Relaxed structures from a DFT study of Li on Al's site in AlN (P63mc)

They can include metastable forms and reference structures, such as a clean host or a free molecule. Learned potentials proposed many of the starting structures, and made any amorphous part.

A periodic cell (Al77LiN78, atomic moments summing to 1.4 μB), relaxed in r2SCAN:
156
Lattice="10.8748 2.6908 4.9791 6.2141 5.3816 -9.9581 -1.5535 8.0724 9.9581" pbc="T T T"
Al 7.806 6.26 -7.473
N 4.652 6.277 -5.563
N 7.77 6.276 -5.561
N 10.872 6.274 -5.558
Al 4.659 4.48 -4.975
Al 6.211 7.174 -4.983
Al 9.323 7.176 -4.969
Al 12.427 7.176 -4.971
N 4.663 4.487 -3.075
N 7.768 4.485 -3.075
N 6.212 7.178 -3.079
N 9.318 7.175 -3.069
N 12.422 7.173 -3.068
N 15.529 7.164 -3.067
N 7.762 9.869 -3.068
N 10.863 9.869 -3.067
N 13.96 9.87 -3.065
Al 3.112 3.585 -2.485
Al 6.216 3.587 -2.485
Al 4.662 6.28 -2.485
Al 7.763 6.279 -2.486
Al 10.871 6.274 -2.48
Al 13.976 6.271 -2.485
Al 15.493 8.949 -2.495
Al 6.21 8.971 -2.48
Al 9.314 8.97 -2.48
Al 12.413 8.969 -2.482
N 1.673 0.853 -0.596
N 3.126 3.59 -0.583
N 6.224 3.589 -0.586
N 4.664 6.279 -0.584
N 7.765 6.279 -0.587
N 10.874 6.274 -0.576
N 13.981 6.276 -0.587
N 6.211 8.968 -0.581
N 9.319 8.967 -0.582
N 12.423 8.971 -0.582
N 7.774 11.647 -0.576
N 4.659 11.662 -0.575
N 10.874 11.66 -0.579
N 13.978 11.663 -0.577
Al 3.127 1.788 0.009
Al 1.612 4.501 0.029
Al 4.676 4.485 0.008
Al 7.772 4.486 0.009
Al 10.876 4.478 0.017
Al 3.118 7.182 0.009
Al 6.214 7.176 0.008
Al 9.316 7.175 -0.002
Al 12.431 7.176 -0.003
Al 4.66 9.872 0.009
Al 7.766 9.862 0.01
Al 10.87 9.867 0.008
Al 13.974 9.869 0.007
Al 6.218 12.567 0.009
Al 9.319 12.561 0.007
Al 12.424 12.56 0.012
N 3.125 1.798 1.914
N 1.562 4.489 1.914
N 4.662 4.486 1.908
N 7.764 4.49 1.902
N 10.876 4.48 1.924
N 3.108 7.176 1.906
N 6.211 7.176 1.908
N 9.313 7.176 1.897
N 12.437 7.178 1.896
N 4.659 9.866 1.909
N 7.767 9.861 1.91
N 10.873 9.864 1.91
N 13.982 9.868 1.907
N 6.217 12.547 1.913
N 9.322 12.557 1.91
N 12.426 12.558 1.91
N 15.532 12.561 1.912
N -0.003 1.797 2.096
Al 10.875 6.278 2.441
Al 3.115 3.585 2.506
Al 6.216 3.589 2.505
Al 9.313 3.591 2.528
Al 1.557 6.287 2.503
Al 4.66 6.277 2.499
Al 7.762 6.276 2.497
Al 3.107 8.97 2.497
Al 6.211 8.968 2.497
Al 9.319 8.966 2.493
Al 12.429 8.969 2.492
Al 4.659 11.66 2.496
Al 7.771 11.655 2.495
Al 10.874 11.659 2.498
Al 13.98 11.663 2.499
Al 9.333 14.351 2.5
Al 12.433 14.353 2.507
N 10.877 6.492 4.331
N 9.205 3.543 4.387
N -0.005 3.595 4.404
N 3.095 3.588 4.402
N 6.181 3.588 4.402
N 1.551 6.28 4.399
N 4.65 6.279 4.398
N 7.749 6.278 4.398
N 3.106 8.968 4.395
N 6.21 8.968 4.397
N 9.314 8.971 4.396
N 12.436 8.976 4.394
N 4.659 11.659 4.396
N 7.767 11.658 4.396
N 10.871 11.652 4.398
N 13.981 11.66 4.398
N 12.418 14.334 4.404
Li 10.882 4.374 4.849
Al 1.552 4.49 4.995
Al 4.646 4.487 4.992
Al 7.748 4.477 4.989
Al 3.102 7.179 4.992
Al 6.199 7.175 4.989
Al 9.265 7.189 5.009
Al 1.553 9.865 4.987
Al 4.657 9.866 4.986
Al 7.757 9.87 4.988
Al 10.873 9.862 4.988
Al 6.213 12.552 4.984
Al 9.321 12.554 4.988
Al 12.424 12.55 4.989
Al 13.974 15.255 4.988
N -0.001 7.176 6.887
N 3.103 7.178 6.89
N 6.208 7.176 6.888
N 9.31 7.179 6.893
N 1.56 9.872 6.879
N 4.663 9.867 6.883
N 7.766 9.867 6.885
N 10.874 9.862 6.887
N 12.425 12.549 6.888
N 9.32 12.554 6.887
Al 1.549 6.283 7.486
Al 4.654 6.281 7.481
Al 7.756 6.276 7.485
Al 10.873 6.322 7.484
Al 0.012 8.972 7.506
Al 3.108 8.973 7.482
Al 6.212 8.97 7.478
Al 9.316 8.977 7.482
Al 7.766 11.661 7.478
Al 10.872 11.658 7.479
N 3.14 8.973 9.379
N 6.224 8.97 9.375
N 9.322 8.971 9.378
N 7.771 11.661 9.376
N 10.874 11.659 9.377
Al 9.312 7.182 9.974
Al 4.677 9.869 9.971
Al 7.77 9.87 9.972
Al 10.874 9.869 9.973
N 4.669 9.869 11.871
N 7.769 9.868 11.866
Al 9.321 8.978 12.465

A periodic cell (Al77LiN78, charge +2), relaxed in r2SCAN:
156
Lattice="10.8748 2.6908 4.9791 6.2141 5.3816 -9.9581 -1.5535 8.0724 9.9581" pbc="T T T"
Al 7.731 6.276 -7.442
N 4.636 6.262 -5.552
N 7.784 6.263 -5.551
N 10.884 6.289 -5.551
Al 4.65 4.485 -4.959
Al 7.761 4.484 -4.959
Al 6.209 7.169 -5.011
Al 9.312 7.171 -4.965
Al 12.443 7.173 -4.965
N 4.653 4.471 -3.061
N 7.759 4.475 -3.064
N 6.212 7.158 -3.096
N 9.312 7.186 -3.08
N 12.439 7.183 -3.084
N 15.543 7.173 -3.089
N 7.759 9.873 -3.068
N 10.877 9.867 -3.084
N 13.986 9.862 -3.081
Al 3.084 3.602 -2.5
Al 6.207 3.584 -2.482
Al 4.657 6.278 -2.498
Al 7.761 6.275 -2.497
Al 10.87 6.3 -2.514
Al 13.978 6.277 -2.48
Al 6.213 8.94 -2.499
Al 9.313 8.975 -2.486
Al 12.41 8.957 -2.461
Al 15.562 8.97 -2.468
N 3.096 3.613 -0.59
N 6.205 3.58 -0.568
N 4.66 6.289 -0.59
N 7.773 6.264 -0.591
N 10.873 6.324 -0.637
N 13.979 6.276 -0.585
N 6.234 8.924 -0.593
N 9.317 8.988 -0.595
N 12.421 8.982 -0.588
N 4.657 11.434 -0.596
N 7.732 11.69 -0.591
N 10.857 11.668 -0.584
N 13.971 11.65 -0.585
Al 10.871 4.536 -0.115
Al 4.674 4.53 0.002
Al 7.767 4.485 -0.013
Al 3.089 7.157 0.009
Al 6.228 7.153 0.002
Al 9.318 7.191 -0.017
Al 12.424 7.188 -0.007
Al 4.658 9.717 0.027
Al 7.762 9.855 -0.002
Al 10.867 9.871 0.011
Al 13.976 9.859 0.017
Al 6.12 12.361 0.044
Al 9.305 12.546 0.019
Al 12.423 12.542 0.01
Al 3.417 1.99 0.131
N 10.868 4.584 1.743
N 3.099 1.787 1.907
N 1.544 4.487 1.901
N 4.656 4.475 1.903
N 7.791 4.473 1.929
N 3.103 7.169 1.911
N 6.211 7.164 1.905
N 9.3 7.201 1.874
N 12.433 7.192 1.879
N 4.654 9.843 1.921
N 7.753 9.877 1.895
N 10.867 9.874 1.905
N 13.973 9.857 1.905
N 15.527 12.514 1.887
N 6.197 12.556 1.891
N 9.311 12.559 1.909
N 12.426 12.559 1.909
N -0.003 1.793 2.044
Al 9.404 3.617 2.263
Al 3.079 3.615 2.512
Al 6.216 3.585 2.477
Al 1.545 6.277 2.488
Al 4.655 6.28 2.494
Al 7.778 6.294 2.473
Al 10.864 6.33 2.481
Al 3.097 8.958 2.506
Al 6.216 8.963 2.497
Al 9.311 8.982 2.493
Al 12.419 8.972 2.497
Al 4.655 11.639 2.521
Al 13.973 11.637 2.495
Al 7.763 11.659 2.504
Al 10.87 11.659 2.499
Al 9.333 14.329 2.526
Al 12.433 14.347 2.487
N 10.217 3.171 4.054
N 10.861 6.407 4.318
N -0.004 3.598 4.41
N 3.088 3.581 4.393
N 6.205 3.589 4.381
N 1.551 6.276 4.395
N 4.659 6.276 4.397
N 7.759 6.312 4.38
N 3.098 8.969 4.409
N 6.204 8.99 4.395
N 9.296 9.001 4.391
N 12.423 8.985 4.393
N 13.956 11.622 4.393
N 4.651 11.662 4.403
N 7.757 11.673 4.397
N 10.865 11.676 4.396
N 12.455 14.376 4.386
Al 1.533 4.485 4.993
Al 4.606 4.487 4.985
Al 3.096 7.174 4.985
Al 6.184 7.225 4.983
Al 9.348 7.203 4.974
Al 12.378 7.199 4.976
Al 1.55 9.871 4.972
Al 4.649 9.873 4.99
Al 7.76 9.882 4.987
Al 10.865 9.872 4.975
Al 12.425 12.542 4.981
Al 9.312 12.558 4.993
Al 14.067 15.05 5.022
Al 7.456 4.686 5.103
Li 10.931 4.789 5.189
N -0.029 7.165 6.874
N 3.096 7.174 6.888
N 6.211 7.167 6.878
N 9.317 7.176 6.878
N 1.517 9.856 6.915
N 4.647 9.86 6.894
N 7.758 9.865 6.886
N 10.87 9.869 6.88
N 9.315 12.562 6.895
N 12.43 12.562 6.88
Al 1.543 6.281 7.465
Al 4.653 6.279 7.477
Al 7.779 6.304 7.494
Al 10.867 6.27 7.489
Al 3.093 8.963 7.458
Al 6.21 8.965 7.465
Al 9.319 8.965 7.456
Al 7.758 11.655 7.464
Al 10.877 11.659 7.457
N -0.913 8.551 9.033
N 3.11 8.966 9.369
N 6.222 8.954 9.369
N 9.32 8.953 9.36
N 7.76 11.649 9.373
N 10.876 11.656 9.368
Al 7.782 9.846 9.925
Al 10.865 9.85 9.923
Al 9.317 7.156 9.957
Al 4.708 9.859 9.961
N 4.657 9.862 11.861
N 7.785 9.854 11.854
Al 10.78 11.69 12.22
Al 9.318 8.889 12.44

A periodic cell (Al77LiN78, charge +4), relaxed in r2SCAN:
156
Lattice="10.8748 2.6908 4.9791 6.2141 5.3816 -9.9581 -1.5535 8.0724 9.9581" pbc="T T T"
Al 7.764 6.285 -7.41
N 10.866 6.268 -5.553
N 4.645 6.263 -5.505
N 7.776 6.261 -5.519
Al 6.221 7.17 -4.957
Al 9.314 7.167 -4.952
Al 12.402 7.154 -4.963
Al 4.668 4.473 -4.933
Al 7.781 4.478 -4.93
N 4.674 4.489 -3.055
N 6.22 7.185 -3.062
N 9.328 7.191 -3.061
N 12.44 7.175 -3.075
N 15.535 7.162 -3.051
N 14.042 9.845 -3.125
N 7.778 9.888 -3.05
N 10.9 9.862 -3.086
N 7.784 4.477 -3.02
Al 3.13 3.602 -2.488
Al 6.213 3.575 -2.485
Al 4.672 6.288 -2.474
Al 7.772 6.297 -2.485
Al 10.871 6.294 -2.491
Al 12.419 8.944 -2.453
Al 6.225 8.976 -2.48
Al 9.324 8.98 -2.467
Al 13.955 6.257 -2.447
Al 15.553 8.911 -2.376
N 1.394 1.168 -0.59
N 3.152 3.617 -0.594
N 6.202 3.576 -0.589
N 4.674 6.298 -0.575
N 7.774 6.309 -0.58
N 10.888 6.316 -0.593
N 13.99 6.277 -0.569
N 6.228 8.99 -0.581
N 9.321 8.995 -0.569
N 12.441 8.985 -0.58
N 4.653 11.689 -0.595
N 7.721 11.733 -0.579
N 10.86 11.665 -0.589
N 13.988 11.652 -0.579
Al 7.697 4.529 -0.066
Al 10.95 4.525 -0.11
Al 3.17 1.884 0.026
Al 1.641 4.473 0.03
Al 4.682 4.514 0.005
Al 3.111 7.17 0.008
Al 6.219 7.202 0.008
Al 9.327 7.2 0.001
Al 12.448 7.194 0.008
Al 4.682 9.832 0.007
Al 7.766 9.904 0.007
Al 10.877 9.881 0.015
Al 13.982 9.868 0.05
Al 12.414 12.537 0.013
Al 6.169 12.578 0.04
Al 9.312 12.568 0.015
Al 9.321 3.579 1.78
N 10.898 4.494 1.803
N 3.088 1.791 1.895
N 1.556 4.474 1.902
N 4.655 4.485 1.903
N 7.745 4.488 1.874
N 3.113 7.176 1.905
N 6.228 7.182 1.915
N 9.346 7.166 1.936
N 12.44 7.175 1.911
N 4.669 9.884 1.901
N 7.774 9.883 1.906
N 10.884 9.868 1.91
N 13.982 9.87 1.934
N 6.205 12.586 1.904
N 9.317 12.56 1.908
N 12.425 12.554 1.911
N 15.534 12.566 1.929
N -0.017 1.787 2.093
Al 10.905 6.251 2.39
Al 3.106 3.586 2.502
Al 6.195 3.57 2.452
Al 1.57 6.276 2.498
Al 4.666 6.281 2.483
Al 7.774 6.275 2.456
Al 3.12 8.967 2.491
Al 6.228 8.982 2.489
Al 9.329 8.987 2.475
Al 12.431 8.973 2.502
Al 4.695 11.652 2.544
Al 7.771 11.671 2.505
Al 10.867 11.66 2.495
Al 13.979 11.663 2.507
Al 9.312 14.34 2.502
Al 12.413 14.345 2.469
N 0.002 3.595 4.445
N 3.069 3.57 4.392
N 6.138 3.552 4.357
N 11.039 5.985 4.391
N 1.566 6.272 4.398
N 4.679 6.267 4.393
N 7.794 6.256 4.377
N 12.419 8.932 4.4
N 3.129 8.967 4.389
N 6.231 8.986 4.392
N 9.342 8.952 4.384
N 10.859 11.648 4.4
N 4.671 11.666 4.421
N 7.77 11.655 4.409
N 13.979 11.669 4.407
N 12.411 14.352 4.38
N 11.139 4.533 4.631
Al 1.546 4.492 5.016
Al 4.566 4.478 4.979
Al 3.113 7.178 4.984
Al 6.183 7.23 4.975
Al 9.292 7.218 4.963
Al 1.588 9.862 4.973
Al 4.667 9.87 4.992
Al 7.777 9.876 4.997
Al 10.889 9.859 4.987
Al 9.312 12.549 5.007
Al 12.401 12.512 4.984
Al 7.301 4.673 5.1
Al 13.965 14.898 5.123
Li 9.703 4.991 5.701
N 9.363 7.118 6.834
N 6.24 7.149 6.865
N -0.008 7.197 6.894
N 3.114 7.176 6.882
N 7.787 9.85 6.911
N 10.888 9.85 6.879
N 1.564 9.874 6.884
N 4.667 9.855 6.886
N 9.321 12.55 6.93
N 12.438 12.561 6.877
Al 0.001 8.999 7.328
Al 1.558 6.298 7.479
Al 4.662 6.277 7.474
Al 7.788 6.294 7.507
Al 9.352 8.945 7.457
Al 3.114 8.964 7.469
Al 6.212 8.953 7.461
Al 7.773 11.645 7.507
Al 10.895 11.642 7.457
Al 10.922 6.28 7.553
N 6.192 8.94 9.355
N 9.344 8.935 9.354
N 3.073 8.976 9.368
N 10.913 11.647 9.357
N 7.769 11.646 9.508
Al 7.767 9.76 9.892
Al 10.889 9.853 9.945
Al 9.327 7.159 9.997
Al 4.652 9.856 9.953
N 7.764 9.833 11.824
N 4.65 9.856 11.854
Al 9.32 8.973 12.437

A periodic cell (Al77LiN78, charge -1, atomic moments summing to 0.7 μB), relaxed in r2SCAN:
156
Lattice="10.8748 2.6908 4.9791 6.2141 5.3816 -9.9581 -1.5535 8.0724 9.9581" pbc="T T T"
Al 7.806 6.259 -7.484
N 4.651 6.275 -5.564
N 7.771 6.278 -5.566
N 10.874 6.278 -5.558
Al 4.655 4.481 -4.973
Al 7.763 4.485 -4.974
Al 6.211 7.179 -4.994
Al 9.323 7.18 -4.976
Al 12.432 7.179 -4.972
N 4.661 4.486 -3.073
N 7.768 4.487 -3.074
N 6.214 7.177 -3.085
N 9.321 7.176 -3.074
N 12.425 7.175 -3.068
N 15.528 7.157 -3.063
N 7.764 9.868 -3.071
N 10.863 9.871 -3.065
N 13.96 9.872 -3.061
Al 3.102 3.587 -2.472
Al 6.214 3.591 -2.479
Al 4.661 6.279 -2.485
Al 7.766 6.281 -2.486
Al 10.874 6.275 -2.479
Al 13.976 6.269 -2.482
Al 15.494 8.947 -2.504
Al 6.212 8.97 -2.484
Al 9.316 8.969 -2.479
Al 12.416 8.971 -2.481
N 1.666 0.834 -0.584
N 3.119 3.595 -0.576
N 6.22 3.591 -0.58
N 4.667 6.283 -0.584
N 7.768 6.28 -0.588
N 10.874 6.275 -0.582
N 13.977 6.276 -0.583
N 6.214 8.963 -0.582
N 9.323 8.96 -0.581
N 12.422 8.968 -0.581
N 7.778 11.632 -0.571
N 4.662 11.65 -0.575
N 10.875 11.658 -0.574
N 13.978 11.662 -0.578
Al 3.103 1.788 0.006
Al 4.663 4.487 0.01
Al 7.771 4.488 0.016
Al 10.874 4.485 0.036
Al 3.114 7.181 0.01
Al 6.218 7.173 0.012
Al 9.324 7.169 0.015
Al 12.424 7.173 0.014
Al 4.662 9.869 0.01
Al 7.77 9.855 0.014
Al 10.871 9.863 0.015
Al 13.974 9.867 0.006
Al 6.219 12.567 0.005
Al 9.315 12.56 0.01
Al 12.427 12.559 0.013
N 3.126 1.802 1.917
N 1.565 4.501 1.915
N 4.663 4.492 1.911
N 7.765 4.491 1.906
N 10.875 4.485 1.928
N 3.111 7.181 1.91
N 6.213 7.176 1.911
N 9.317 7.175 1.905
N 12.431 7.177 1.905
N 4.659 9.862 1.912
N 7.765 9.86 1.913
N 10.871 9.862 1.914
N 13.982 9.867 1.906
N 6.217 12.54 1.917
N 9.321 12.557 1.914
N 12.426 12.555 1.912
N 15.534 12.558 1.908
N -0.003 1.796 2.112
Al 3.108 3.593 2.497
Al 6.219 3.596 2.511
Al 1.557 6.288 2.5
Al 4.66 6.281 2.505
Al 7.771 6.277 2.509
Al 3.105 8.97 2.504
Al 6.212 8.968 2.505
Al 9.318 8.96 2.511
Al 12.428 8.964 2.507
Al 4.658 11.658 2.497
Al 7.769 11.653 2.499
Al 10.873 11.657 2.501
Al 13.982 11.661 2.499
Al 9.332 14.355 2.499
Al 12.437 14.353 2.511
Al 9.321 3.589 2.55
Al 10.874 6.278 2.55
N 9.208 3.524 4.395
N -0.005 3.599 4.393
N 3.098 3.593 4.4
N 6.183 3.592 4.406
N 1.553 6.285 4.401
N 4.653 6.284 4.405
N 7.753 6.285 4.404
N 10.873 6.408 4.395
N 3.103 8.974 4.402
N 6.207 8.973 4.404
N 9.3 8.989 4.406
N 12.445 8.993 4.404
N 4.657 11.66 4.4
N 7.762 11.665 4.4
N 10.869 11.654 4.399
N 13.985 11.662 4.399
N 12.416 14.325 4.406
Li 10.869 4.484 4.818
Al 1.55 4.491 4.986
Al 4.649 4.489 4.992
Al 7.769 4.477 4.986
Al 3.102 7.182 4.996
Al 6.212 7.177 4.994
Al 9.327 7.174 4.985
Al 12.419 7.177 4.983
Al 1.546 9.867 4.997
Al 4.655 9.868 4.992
Al 7.76 9.874 4.993
Al 10.871 9.857 4.986
Al 12.423 12.547 4.99
Al 9.32 12.556 4.986
Al 13.976 15.256 4.984
N -0.001 7.173 6.887
N 3.102 7.18 6.895
N 6.204 7.181 6.895
N 9.303 7.19 6.896
N 1.555 9.872 6.886
N 4.658 9.87 6.89
N 7.759 9.875 6.892
N 10.872 9.866 6.889
N 12.424 12.548 6.89
N 9.321 12.557 6.885
Al 1.546 6.283 7.491
Al 4.654 6.282 7.486
Al 7.761 6.282 7.477
Al 10.872 6.327 7.454
Al 0 8.971 7.531
Al 3.1 8.976 7.493
Al 6.21 8.974 7.483
Al 9.314 8.978 7.478
Al 7.768 11.665 7.483
Al 10.87 11.657 7.483
N 3.138 8.974 9.388
N 6.221 8.971 9.381
N 9.319 8.975 9.377
N 7.769 11.665 9.379
N 10.869 11.661 9.38
Al 9.314 7.183 9.966
Al 4.673 9.871 9.977
Al 7.77 9.873 9.976
Al 10.872 9.87 9.976
N 4.671 9.872 11.877
N 7.77 9.864 11.866
Al 9.322 8.976 12.465

A periodic cell (Al77LiN78, charge +1, atomic moments summing to 0.7 μB), relaxed in r2SCAN:
156
Lattice="10.8748 2.6908 4.9791 6.2141 5.3816 -9.9581 -1.5535 8.0724 9.9581" pbc="T T T"
Al 7.727 6.28 -7.442
N 10.887 6.295 -5.551
N 4.631 6.263 -5.541
N 7.783 6.268 -5.544
Al 4.648 4.482 -4.954
Al 7.759 4.487 -4.96
Al 6.207 7.174 -5.006
Al 9.315 7.174 -4.96
Al 12.45 7.175 -4.962
N 4.647 4.468 -3.053
N 7.756 4.48 -3.064
N 6.207 7.162 -3.088
N 9.311 7.185 -3.07
N 12.436 7.18 -3.076
N 15.538 7.174 -3.079
N 7.762 9.874 -3.063
N 10.877 9.871 -3.074
N 13.986 9.861 -3.074
Al 3.076 3.593 -2.49
Al 6.206 3.586 -2.474
Al 4.655 6.278 -2.491
Al 7.756 6.277 -2.488
Al 10.868 6.293 -2.504
Al 13.982 6.276 -2.475
Al 6.21 8.949 -2.494
Al 9.312 8.977 -2.481
Al 12.411 8.958 -2.462
Al 15.565 8.97 -2.463
N 0.706 0.558 -0.833
N 3.095 3.616 -0.581
N 6.206 3.587 -0.561
N 4.658 6.286 -0.583
N 7.773 6.256 -0.581
N 10.867 6.317 -0.625
N 13.974 6.273 -0.575
N 6.229 8.924 -0.588
N 9.311 8.992 -0.588
N 12.417 8.982 -0.583
N 4.655 11.448 -0.591
N 7.72 11.701 -0.587
N 10.849 11.673 -0.578
N 13.968 11.655 -0.581
Al 10.869 4.521 -0.09
Al 4.67 4.522 0.013
Al 7.78 4.475 0.013
Al 3.092 7.163 0.015
Al 6.228 7.152 0.007
Al 9.314 7.191 -0.005
Al 12.419 7.185 0.001
Al 4.658 9.738 0.031
Al 7.75 9.87 -0.001
Al 10.864 9.875 0.014
Al 13.972 9.864 0.022
Al 6.098 12.427 0.028
Al 12.418 12.548 0.015
Al 9.291 12.554 0.02
Al 3.333 1.962 0.115
N 10.866 4.568 1.763
N 3.094 1.793 1.913
N 1.548 4.497 1.909
N 4.662 4.475 1.915
N 3.106 7.175 1.918
N 6.213 7.161 1.911
N 9.306 7.197 1.884
N 12.428 7.192 1.886
N 4.653 9.843 1.929
N 7.752 9.878 1.898
N 10.863 9.877 1.91
N 13.971 9.86 1.913
N 15.525 12.525 1.897
N 6.192 12.558 1.898
N 9.307 12.562 1.912
N 12.421 12.564 1.914
N 7.808 4.466 1.951
N -0.005 1.808 2.079
Al 9.427 3.589 2.366
Al 3.082 3.614 2.515
Al 6.227 3.585 2.487
Al 1.545 6.283 2.494
Al 4.656 6.28 2.5
Al 7.783 6.288 2.483
Al 10.867 6.312 2.501
Al 3.094 8.965 2.514
Al 6.214 8.963 2.498
Al 9.308 8.98 2.497
Al 12.415 8.972 2.502
Al 4.652 11.644 2.517
Al 13.972 11.647 2.498
Al 7.751 11.665 2.499
Al 10.868 11.666 2.501
Al 9.327 14.339 2.521
Al 12.441 14.359 2.486
N 10.159 3.247 4.146
N 10.863 6.429 4.334
N -0.005 3.607 4.422
N 3.096 3.586 4.401
N 6.218 3.595 4.394
N 1.551 6.28 4.394
N 4.659 6.282 4.402
N 7.761 6.313 4.389
N 3.088 8.972 4.419
N 6.199 8.987 4.397
N 9.296 9.008 4.395
N 12.426 8.993 4.398
N 13.959 11.627 4.396
N 4.65 11.662 4.407
N 7.756 11.674 4.396
N 10.87 11.684 4.398
N 12.465 14.391 4.389
Al 1.537 4.492 4.997
Al 4.619 4.492 4.994
Al 3.093 7.175 4.99
Al 6.188 7.219 4.991
Al 9.348 7.209 4.98
Al 12.379 7.202 4.984
Al 1.53 9.865 4.993
Al 4.644 9.873 4.994
Al 7.755 9.884 4.987
Al 10.866 9.88 4.977
Al 9.312 12.563 4.989
Al 12.433 12.561 4.982
Al 14.087 15.118 5.009
Al 7.523 4.661 5.091
Li 10.862 4.766 5.189
N -0.026 7.16 6.855
N 3.092 7.176 6.892
N 6.212 7.169 6.886
N 9.315 7.182 6.883
N 1.498 9.846 6.932
N 4.635 9.863 6.897
N 7.755 9.866 6.884
N 10.868 9.871 6.879
N 9.312 12.562 6.886
N 12.428 12.562 6.88
Al 1.529 6.288 7.466
Al 4.649 6.285 7.481
Al 7.78 6.302 7.495
Al 10.87 6.279 7.497
Al 3.08 8.965 7.467
Al 6.202 8.97 7.466
Al 9.315 8.969 7.462
Al 7.756 11.657 7.464
Al 10.873 11.662 7.46
N 3.087 8.975 9.377
N 6.206 8.956 9.365
N 9.311 8.959 9.357
N 7.759 11.65 9.36
N 10.871 11.655 9.358
Al 7.769 9.852 9.934
Al 10.86 9.854 9.934
Al 9.313 7.169 9.966
Al 4.689 9.863 9.966
N 7.779 9.848 11.833
N 4.654 9.864 11.865
Al 10.754 11.664 12.324
Al 9.316 8.916 12.451

A periodic cell (Al77LiN78, charge +3, atomic moments summing to 0.7 μB), relaxed in r2SCAN:
156
Lattice="10.8748 2.6908 4.9791 6.2141 5.3816 -9.9581 -1.5535 8.0724 9.9581" pbc="T T T"
Al 7.752 6.299 -7.39
N 4.622 6.25 -5.462
N 7.794 6.254 -5.489
N 10.877 6.273 -5.541
Al 6.218 7.173 -4.98
Al 12.412 7.161 -4.958
Al 4.661 4.467 -4.912
Al 7.784 4.478 -4.919
Al 9.32 7.172 -4.943
N 6.217 7.184 -3.067
N 9.331 7.197 -3.052
N 12.443 7.18 -3.07
N 14.046 9.847 -3.107
N 10.903 9.867 -3.076
N 4.671 4.48 -3.034
N 7.784 4.473 -3.008
N 15.536 7.167 -3.036
N 7.783 9.893 -3.035
Al 3.12 3.592 -2.475
Al 6.213 3.574 -2.471
Al 4.672 6.287 -2.474
Al 7.769 6.3 -2.491
Al 10.873 6.298 -2.49
Al 6.224 8.975 -2.484
Al 9.327 8.986 -2.46
Al 13.96 6.261 -2.441
Al 12.425 8.951 -2.447
Al 15.561 8.919 -2.332
N 1.422 1.119 -0.645
N 3.135 3.607 -0.579
N 6.199 3.576 -0.576
N 4.673 6.293 -0.571
N 7.773 6.309 -0.583
N 10.889 6.32 -0.6
N 13.989 6.274 -0.566
N 6.228 8.991 -0.58
N 9.32 9.004 -0.564
N 12.437 8.988 -0.573
N 4.659 11.693 -0.586
N 7.716 11.742 -0.571
N 10.861 11.669 -0.577
N 13.991 11.655 -0.566
Al 7.7 4.529 -0.065
Al 10.959 4.531 -0.109
Al 3.115 1.861 0.04
Al 1.606 4.448 0.043
Al 4.668 4.506 0.011
Al 3.109 7.165 0.012
Al 6.217 7.201 0.007
Al 9.327 7.205 -0.004
Al 12.448 7.194 0.013
Al 4.686 9.841 0.011
Al 7.761 9.914 0.008
Al 10.877 9.882 0.023
Al 12.416 12.541 0.022
Al 6.164 12.63 0.042
Al 9.307 12.575 0.021
Al 13.975 9.87 0.07
Al 9.337 3.594 1.802
N 10.911 4.504 1.781
N 3.094 1.793 1.92
N 1.558 4.477 1.923
N 4.659 4.487 1.913
N 7.75 4.494 1.878
N 3.117 7.177 1.909
N 6.227 7.185 1.915
N 9.341 7.171 1.919
N 12.442 7.179 1.907
N 4.672 9.887 1.907
N 7.774 9.887 1.909
N 10.883 9.87 1.919
N 6.208 12.592 1.918
N 9.32 12.562 1.917
N 12.427 12.559 1.922
N 15.53 12.575 1.944
N 13.975 9.875 1.952
N -0.028 1.792 2.229
Al 10.902 6.256 2.409
Al 3.107 3.585 2.513
Al 6.202 3.577 2.46
Al 1.571 6.276 2.503
Al 4.668 6.283 2.491
Al 7.778 6.283 2.46
Al 3.122 8.969 2.493
Al 6.23 8.984 2.493
Al 9.326 8.983 2.478
Al 12.428 8.966 2.513
Al 4.699 11.66 2.55
Al 7.769 11.678 2.511
Al 10.868 11.662 2.505
Al 13.981 11.666 2.519
Al 9.31 14.346 2.512
Al 12.419 14.353 2.478
N 11.002 6.028 4.349
N 3.08 3.579 4.407
N 6.16 3.563 4.368
N 1.573 6.28 4.403
N 4.683 6.272 4.401
N 7.794 6.265 4.379
N 9.345 8.939 4.388
N 12.42 8.923 4.411
N 3.132 8.97 4.389
N 6.23 8.985 4.398
N 7.772 11.649 4.418
N 10.864 11.648 4.41
N 4.67 11.667 4.431
N 13.981 11.669 4.418
N 12.423 14.36 4.39
N 0.006 3.623 4.485
N 11.071 4.503 4.513
Al 1.555 4.502 5.032
Al 4.582 4.484 4.988
Al 3.117 7.184 4.991
Al 6.195 7.226 4.983
Al 9.334 7.185 4.957
Al 1.585 9.86 4.978
Al 4.668 9.871 4.999
Al 7.784 9.864 4.999
Al 10.89 9.851 4.99
Al 12.408 12.518 4.989
Al 9.313 12.551 5.01
Al 7.351 4.669 5.105
Al 13.978 14.92 5.134
Li 9.82 4.968 5.751
N 9.369 7.117 6.844
N -0.004 7.194 6.884
N 3.118 7.181 6.889
N 6.244 7.151 6.876
N 1.568 9.873 6.875
N 4.67 9.856 6.895
N 7.788 9.851 6.914
N 10.888 9.852 6.882
N 9.322 12.552 6.929
N 12.439 12.565 6.88
Al 0.003 8.998 7.365
Al 1.556 6.304 7.487
Al 4.664 6.282 7.484
Al 7.799 6.294 7.514
Al 9.353 8.939 7.459
Al 3.109 8.971 7.479
Al 6.215 8.954 7.47
Al 7.775 11.645 7.509
Al 10.897 11.643 7.459
Al 10.925 6.275 7.591
N 10.915 11.646 9.349
N 6.19 8.945 9.366
N 9.339 8.943 9.357
N 3.061 8.983 9.38
N 7.772 11.653 9.508
Al 7.767 9.772 9.898
Al 10.891 9.855 9.95
Al 9.327 7.171 10.013
Al 4.641 9.856 9.964
N 7.766 9.844 11.831
N 4.654 9.861 11.866
Al 9.326 8.985 12.446
